Relaxed structures: ScPt2Ga

In ScPt2Ga, every Pt atom was replaced by Co, Ni, Rh or Pd. Each began in the structure of ScPt2Ga, and the atoms and the lattice relaxed within its symmetry.

ScPt2Ga (Cmcm), relaxed in PBEsol:
{"group": "Cmcm", "cell": {"a": 3.418, "b": 10.56, "c": 7.199}, "sites": [["Ga", "4c", 0, 0.2442, 0.25], ["Pt", "8f", 0, 0.3729, 0.5477], ["Sc", "4c", 0, 0.0348, 0.75]]}

ScCo2Ga (Cmcm), held on the lattice of ScPt2Ga, spin-polarized, relaxed in PBEsol:
{"group": "Cmcm", "cell": {"a": 3.418, "b": 10.56, "c": 7.199}, "sites": [["Co", "8f", 0, 0.3598, 0.5452], ["Ga", "4c", 0, 0.2373, 0.25], ["Sc", "4c", 0, 0.0341, 0.75]]}
